Crystal record: Ru3LiSi2 (P4/mmm)

Ru3LiSi2 was modelled from Ru3ZnSi2 (P4/mmm) by replacing Zn by Li.

How was it computed?
r2SCAN: meta-GGA DFT (our DFT code), gave the structure
PBEsol: plane-wave DFT (our DFT code), relaxed for itself

Computing times, on virtual CPUs of a shared AMD EPYC server
Method | k-points | One run
r2SCAN (our DFT code) | 13×13×4 | 30 s on 1 CPU
PBEsol (our DFT code) | 13×13×4 | 22 s on 1 CPU
r2SCAN-L (VASP) | 13×13×4 | not given
SCAN (VASP) | 13×13×4 | not given
HSE06 (our DFT code) | 11×11×3 | 49 s on 2 CPUs
One run is the wall time to compute the 6-atom cell from scratch, at fixed geometry with those k-points, plus any analysis of its bands, orbitals and charges, which differs between methods.

The plasma energy is the unscreened one, from the bands' slopes on the Fermi surface, which was sampled on a fine grid of its own, and not on the k-mesh. It is not the plasmon's energy, which is shifted by transitions between bands. Among metals that have been measured, Drude fits to optical data mostly come within 10% of such values for simple and noble metals. They are up to about 40% lower for transition metals and their compounds, and lower still for strongly correlated ones. The mean over directions is a root mean square, and can be far from the value in any one direction: here the values in the basal plane and along c differ by a factor of up to 1.7. The product ρλ of resistivity and mean free path follows from the Fermi surface alone, which was sampled on a fine grid of its own, and not on the k-mesh. It assumes one mean free path λ for all electrons, and gives neither ρ nor λ by itself. The smaller it is, the less resistivity a thin film's or wire's surfaces add. As a guide to real films it is rough: among metals that have been measured, fits to resistivity against thickness match it for some, and are larger for most, at times tenfold. The mean over directions is a harmonic one, and can be far from the value in any one direction: here the values in the basal plane and along c differ by a factor of up to 2.1.

Where are the atoms?
The crystal is tetragonal (P4/mmm). Its primitive cell in POSCAR format:
Ru3LiSi2
1.0
2.912 0 0
0 2.912 0
0 0 8.7413
Si Li Ru
2 1 3
Direct
0.5 0.5 0.1744
0.5 0.5 0.8256
0.5 0.5 0.5
0 0 0
0 0 0.3211
0 0 0.6789

What is known of its stability?
At 0 K, PBEsol finds an imaginary vibration in a supercell of 192 atoms, which may only come from too few k-points.

What does the calculation predict?
Property | r2SCAN | PBEsol
Formation energy (eV/atom) | −0.368 | −0.387
Volume per atom (Å³) | 12.35 | 12.22
Drude plasma energy (mean over directions), in eV | 6.75 | 6.74
Resistivity times mean free path, ρλ (mean over directions), in 10⁻¹⁶ Ω m² | 7.14 | 6.88

It has no band gap in r2SCAN, and the states at the Fermi level are mainly Ru d. It has none in HSE06 either.